Computed properties of Co4Cu5 (I4/mmm)

Co4Cu5 was derived from Co4Ni5 (I4/mmm) by replacing Ni by Cu.

Structure relaxed by PBEsol in the program VASP. Relaxed separately: the machine-learned potential SevenNet-0.

Computing times, on virtual CPUs of a shared AMD EPYC server
Method | k-points | One run
PBEsol (VASP) | 11×11×11 | not given
SevenNet-0 | n/a | under 1 s on 1 CPU
PBEsol+DMFT (w2dynamics) | 10×10×10 | 6.2 min on 16 CPUs
One run is the wall time to compute the 9-atom cell from scratch, at fixed geometry with those k-points, plus any analysis of its bands, orbitals and charges, which differs between methods. DMFT's k-points and times are for primitive cells, which can have fewer atoms, and one run covers its bands and all the iterations of its loop.

The density of states is a broadened average over interpolated bands, and can be 20% or more from the value at the Fermi level itself. Bulk Co4Cu5 was computed with parallel spins. At its relaxed geometry under PBEsol, one antiparallel start ends about 180 meV per magnetic atom higher, and no other order was tried.

The crystal is tetragonal (I4/mmm). Its primitive cell in extended XYZ format, in Å:
9
Lattice="-3.7633 3.7633 1.738 3.7633 -3.7633 1.738 3.7633 3.7633 -1.738" pbc="T T T"
Co 2.584 0 0
Co 4.943 0 0
Co 0 2.584 0
Co 0 4.943 0
Cu 0 0 0
Cu 2.501 2.501 0
Cu 1.263 1.263 1.738
Cu 1.263 -1.263 1.738
Cu -1.263 1.263 1.738

Property | Method and value
Formation energy (eV/atom) | PBEsol gives 0.137, SevenNet-0 gives 0.101
Spin moment per atom (μB) | PBEsol gives 0.67
Volume per atom (Å³) | PBEsol gives 10.94, SevenNet-0 gives 11.33
Bulk modulus (GPa) | SevenNet-0 gives 178
Density of states at E_F (states/eV per atom) | PBEsol gives 0.98

It has no band gap in PBEsol, and the states at the Fermi level are mainly Co d. Dynamical mean-field theory (PBEsol+DMFT in w2dynamics; U = 7.3 eV and J = 0.88 eV on Co d) describes the paramagnet at 600 K. Such results depend on U and J. The paramagnet is a Fermi liquid. It has a mass enhancement of 2.5 and unscreened d moments of up to 0.9 μB.

At 0 K, SevenNet-0 finds no imaginary vibration in a supercell of 72 atoms. In PBEsol it is unstable against its elements.